InGa2Al3Sb6 (C2)

InGa2Al3Sb6 was modelled from GaAlSb2 (P-4m2; itself made from GaSb by substitution) by replacing 33.3% of the Ga by In in an ordered pattern.

Method
VASP relaxed the cell in PBE, with PBE PAW potentials (Al, Ga_d, In_d, Sb), a 450 eV cutoff, Gaussian smearing of 0.02 eV. That geometry also served for the hybrid HSE06@PBE (GPAW). A copy was also relaxed with the machine-learned potential PET-OMat-S+D3(BJ).

Computing times, on virtual CPUs of a shared server
Method | k-points | One run
PBE (VASP) | 4×4×3 | not given
r2SCAN (VASP) | 4×4×3 | not given
HSE06@PBE (GPAW) | 2×2×2 | 2.1 min on 4 CPUs
PET-OMat-S+D3(BJ) | n/a | under 1 s on 1 CPU
One run is the wall time to compute the 12-atom cell from scratch, at fixed geometry with those k-points, plus any analysis of its bands, orbitals and charges, which differs between methods.

Structure
The crystal is monoclinic (C2). Its primitive cell in extended XYZ format, in Å:
12
Lattice="-4.4448 4.4448 0 4.4455 0.0008 -6.2816 -4.4555 -4.4555 -6.2882" pbc="T T T"
Al -4.442 0.003 -12.545
Al -0.016 -0.016 -6.308
Al -4.444 -0.015 -6.286
In -2.23 2.227 -3.142
Ga -2.255 2.188 -9.435
Ga -2.201 -2.203 -9.419
Sb 2.21 0.116 -4.772
Sb -2.225 -0.102 -4.763
Sb -2.214 -0.018 -10.992
Sb -4.357 -2.233 -7.809
Sb -0.118 2.232 -7.794
Sb 0.005 -2.244 -7.861

Properties
Property | Method and value
Band gap (eV) | PBE gives 0.36, HSE06@PBE gives 0.97
Formation energy (eV/atom) | PBE gives −0.150, PET-OMat-S+D3(BJ) gives −0.057
Volume per atom (Å³) | PBE gives 31.09, PET-OMat-S+D3(BJ) gives 29.91
Bulk modulus (GPa) | PET-OMat-S+D3(BJ) gives 51

In PBE the gap is direct in this ordered cell; the valence edge is mainly Sb p; the conduction edge is mainly Sb s and Ga s.

Stability
At 0 K, PET-OMat-S+D3(BJ) finds no imaginary vibration in a supercell of 24 atoms.